Relaxed structures: HfSe2

Biaxial strain was applied to HfSe2 in the (0001) plane. Positive strain is tensile. The atoms and the rest of the lattice relaxed, so that the only stress is the imposed one.

HfSe2 (P-3m1), -1.6% biaxial strain in the (0001) plane, relaxed in PBE+D3(BJ) (VASP):
{"group": "P-3m1", "cell": {"a": 3.656, "c": 6.114}, "sites": [["Hf", "1a", 0, 0, 0], ["Se", "2d", "1/3", "2/3", 0.2632]]}

HfSe2 (P-3m1), -0.8% biaxial strain in the (0001) plane, relaxed in PBE+D3(BJ) (VASP):
{"group": "P-3m1", "cell": {"a": 3.686, "c": 6.096}, "sites": [["Hf", "1a", 0, 0, 0], ["Se", "2d", "1/3", "2/3", 0.2619]]}

HfSe2 (P-3m1), +0.8% biaxial strain in the (0001) plane, relaxed in PBE+D3(BJ) (VASP):
{"group": "P-3m1", "cell": {"a": 3.745, "c": 6.059}, "sites": [["Hf", "1a", 0, 0, 0], ["Se", "2d", "1/3", "2/3", 0.2592]]}

HfSe2 (P-3m1), +1.6% biaxial strain in the (0001) plane, relaxed in PBE+D3(BJ) (VASP):
{"group": "P-3m1", "cell": {"a": 3.775, "c": 6.039}, "sites": [["Hf", "1a", 0, 0, 0], ["Se", "2d", "1/3", "2/3", 0.2579]]}

HfSe2 (P-3m1), +1.6% biaxial strain in the (0001) plane, other dimensions held, relaxed in PBE+D3(BJ) (VASP):
{"group": "P-3m1", "cell": {"a": 3.775, "c": 6.078}, "sites": [["Hf", "1a", 0, 0, 0], ["Se", "2d", "1/3", "2/3", 0.2565]]}
